Relaxed structures: Ga2Te5

In Ga2Te5, one Te atom in 20 (3-fold site) was replaced by V or Nb. All runs used one cell of 28 atoms, in which the atoms and the lattice relaxed.

Ga2Te5 (I4/m), relaxed in HISS:
{"group": "I4/m", "cell": {"a": 8.091, "c": 6.894}, "sites": [["Ga", "4d", 0, 0.5, 0.25], ["Te", "2a", 0, 0, 0], ["Te", "8h", 0.1723, 0.3255, 0.5]]}

V substituting for Te (3-fold site) in Ga2Te5 (I4/m), 1 in 20, spin-polarized, relaxed in HSE06:
28
Lattice="-0.1209 -7.9325 6.8728 -8.0892 -0.1178 6.8728 -0.1209 -7.9325 -6.8728" pbc="T T T"
Te -1.434 -5.426 -3.471
Te -2.709 -9.277 -3.379
Ga -0.071 -3.983 -1.765
Ga -4.16 -7.85 -1.714
Te -1.352 -10.678 0
Te -5.658 -9.173 0
V -6.333 -6.283 0
Te -3.36 -6.031 0
Te -1.631 -2.701 0
Ga -4.16 -7.85 1.714
Ga -0.071 -3.983 1.765
Te -4.227 -11.866 3.348
Te -2.709 -9.277 3.379
Te -5.715 -6.518 3.431
Te -6.893 -10.567 3.478
Te -1.434 -5.426 3.471
Te -4.107 -3.933 3.525
Ga -4.211 -7.936 5.083
Ga -7.859 -12.415 5.29
Te -5.528 -9.478 6.873
Te -8.032 -8.307 6.873
Te -0.523 -7.712 6.873
Te -2.983 -6.358 6.873
Te -6.673 -5.36 6.873
Ga -7.859 -12.415 8.455
Ga -4.211 -7.936 8.662
Te -6.893 -10.567 10.268
Te -5.715 -6.518 10.315

V substituting for Te (3-fold site) in Ga2Te5 (I4/m), 1 in 20, spin-polarized, relaxed in PBEsol (doubtful):
28
Lattice="-0.18 -7.7201 6.6675 -7.837 -0.1788 6.6675 -0.18 -7.7201 -6.6675" pbc="T T T"
Te -1.405 -5.431 -3.402
Te -2.537 -9.096 -3.305
Ga -0.184 -3.829 -1.718
Ga -4.036 -7.756 -1.641
Te -0.588 -15.056 0
Te -1.558 -10.377 0
Te -5.554 -9.138 0
V -6.063 -6.186 0
Te -3.21 -5.874 0
Te -1.854 -2.697 0
Ga -4.036 -7.756 1.641
Ga -0.184 -3.829 1.718
Te -5.704 -6.39 3.226
Te -4.184 -11.613 3.276
Te -2.537 -9.096 3.305
Te -6.813 -10.223 3.405
Te -1.405 -5.431 3.402
Te -4.004 -3.893 3.391
Ga -4.107 -7.739 4.957
Ga -7.662 -12.154 5.217
Te -5.46 -9.336 6.667
Te -7.941 -8.006 6.667
Te -2.991 -5.987 6.667
Te -6.45 -5.265 6.667
Ga -7.662 -12.154 8.117
Ga -4.107 -7.739 8.378
Te -6.813 -10.223 9.93
Te -5.704 -6.39 10.109

V substituting for Te (3-fold site) in Ga2Te5 (I4/m), 1 in 20, spin-polarized, relaxed in HISS:
28
Lattice="-0.1189 -7.9532 6.8465 -8.0617 -0.1165 6.8465 -0.1189 -7.9532 -6.8465" pbc="T T T"
Te -1.417 -5.411 -3.473
Te -2.719 -9.303 -3.389
Ga -0.063 -3.998 -1.756
Ga -4.139 -7.891 -1.71
Te -1.362 -10.663 0
Te -5.61 -9.209 0
V -6.319 -6.305 0
Te -3.289 -6.121 0
Te -1.623 -2.746 0
Ga -4.139 -7.891 1.71
Ga -0.063 -3.998 1.756
Te -4.209 -11.889 3.34
Te -2.719 -9.303 3.389
Te -5.663 -6.542 3.421
Te -6.865 -10.601 3.454
Te -1.417 -5.411 3.473
Te -4.09 -3.936 3.507
Ga -4.209 -7.956 5.067
Ga -7.851 -12.386 5.277
Te -5.533 -9.465 6.846
Te -8.031 -8.314 6.846
Te -0.532 -7.769 6.846
Te -2.97 -6.414 6.846
Te -6.654 -5.359 6.846
Ga -7.851 -12.386 8.416
Ga -4.209 -7.956 8.625
Te -6.865 -10.601 10.239
Te -5.663 -6.542 10.272

Nb substituting for Te (3-fold site) in Ga2Te5 (I4/m), 1 in 20, spin-polarized, relaxed in HSE06:
28
Lattice="-0.1901 -8.0733 6.7349 -8.047 -0.1916 6.7349 -0.1901 -8.0733 -6.7349" pbc="T T T"
Te -1.451 -5.539 -3.455
Te -2.753 -9.53 -3.364
Ga -4.113 -8.123 -1.652
Ga -0.203 -4.038 -1.702
Te -0.639 -15.731 0
Te -1.467 -10.801 0
Te -5.695 -9.413 0
Nb -6.29 -6.435 0
Te -3.215 -6.316 0
Te -1.825 -2.89 0
Ga -4.113 -8.123 1.652
Ga -0.203 -4.038 1.702
Te -5.732 -6.612 3.222
Te -4.317 -12.149 3.314
Te -6.983 -10.864 3.418
Te -2.753 -9.53 3.364
Te -4.127 -4.076 3.421
Te -5.922 -14.685 3.513
Te -1.451 -5.539 3.455
Ga -4.241 -8.091 4.985
Ga -7.927 -12.674 5.243
Te -5.634 -9.6 6.735
Te -8.135 -8.41 6.735
Te -3.094 -6.403 6.735
Te -6.737 -5.569 6.735
Ga -7.927 -12.674 8.226
Ga -4.241 -8.091 8.485
Te -6.983 -10.864 10.052

Nb substituting for Te (3-fold site) in Ga2Te5 (I4/m), 1 in 20, spin-polarized, relaxed in PBEsol:
28
Lattice="-0.168 -7.7953 6.6096 -7.8782 -0.1668 6.6096 -0.168 -7.7953 -6.6096" pbc="T T T"
Te -1.415 -5.452 -3.376
Te -2.527 -9.187 -3.326
Ga -0.182 -3.856 -1.693
Ga -3.98 -7.886 -1.608
Te -0.59 -15.18 0
Te -1.571 -10.46 0
Te -5.549 -9.247 0
Nb -6.038 -6.24 0
Te -3.041 -6.029 0
Te -1.88 -2.757 0
Ga -3.98 -7.886 1.608
Ga -0.182 -3.856 1.693
Te -5.716 -6.399 3.091
Te -4.182 -11.707 3.283
Te -2.527 -9.187 3.326
Te -4.014 -3.912 3.326
Te -6.825 -10.324 3.377
Te -1.415 -5.452 3.376
Te -5.884 -14.194 3.519
Ga -4.154 -7.804 4.894
Ga -7.72 -12.225 5.179
Te -5.519 -9.384 6.61
Te -8.009 -8.052 6.61
Te -3.064 -6.038 6.61
Te -6.504 -5.33 6.61
Ga -7.72 -12.225 8.041
Ga -4.154 -7.804 8.325
Te -6.825 -10.324 9.842

Nb substituting for Te (3-fold site) in Ga2Te5 (I4/m), 1 in 20, spin-polarized, relaxed in r2SCAN:
28
Lattice="-0.1885 -8.0838 6.7551 -8.1068 -0.1888 6.7551 -0.1885 -8.0838 -6.7551" pbc="T T T"
Te -1.454 -5.543 -3.457
Te -2.772 -9.525 -3.369
Ga -4.161 -8.128 -1.662
Ga -0.201 -4.036 -1.71
Te -0.618 -15.754 0
Te -1.468 -10.839 0
Te -5.71 -9.449 0
Nb -6.346 -6.428 0
Te -3.243 -6.338 0
Te -1.822 -2.893 0
Ga -4.161 -8.128 1.662
Ga -0.201 -4.036 1.71
Te -5.771 -6.644 3.239
Te -4.336 -12.152 3.318
Te -7.04 -10.866 3.418
Te -2.772 -9.525 3.369
Te -4.147 -4.068 3.437
Te -5.96 -14.727 3.516
Te -1.454 -5.543 3.457
Ga -4.275 -8.106 5.008
Ga -7.982 -12.683 5.254
Te -5.668 -9.624 6.755
Te -8.179 -8.401 6.755
Te -3.13 -6.419 6.755
Te -6.794 -5.562 6.755
Ga -7.982 -12.683 8.256
Ga -4.275 -8.106 8.502
Te -7.04 -10.866 10.092

Nb substituting for Te (3-fold site) in Ga2Te5 (I4/m), 1 in 20, spin-polarized, relaxed in HISS:
28
Lattice="-0.1828 -8.0616 6.7365 -8.025 -0.1845 6.7365 -0.1828 -8.0616 -6.7365" pbc="T T T"
Te -1.43 -5.511 -3.451
Te -2.757 -9.498 -3.356
Ga -4.112 -8.1 -1.656
Ga -0.199 -4.032 -1.693
Te -0.656 -15.722 0
Te -1.427 -10.789 0
Te -5.678 -9.369 0
Nb -6.3 -6.402 0
Te -3.227 -6.314 0
Te -1.804 -2.895 0
Ga -4.112 -8.1 1.656
Ga -0.199 -4.032 1.693
Te -4.302 -12.132 3.302
Te -5.682 -6.616 3.268
Te -6.951 -10.86 3.41
Te -2.757 -9.498 3.356
Te -4.12 -4.07 3.435
Te -5.864 -14.678 3.469
Te -1.43 -5.511 3.451
Ga -4.213 -8.078 4.986
Ga -7.905 -12.639 5.224
Te -5.587 -9.57 6.736
Te -8.087 -8.425 6.736
Te -3.063 -6.42 6.736
Te -6.719 -5.533 6.736
Ga -7.905 -12.639 8.249
Ga -4.213 -8.078 8.487
Te -6.951 -10.86 10.063
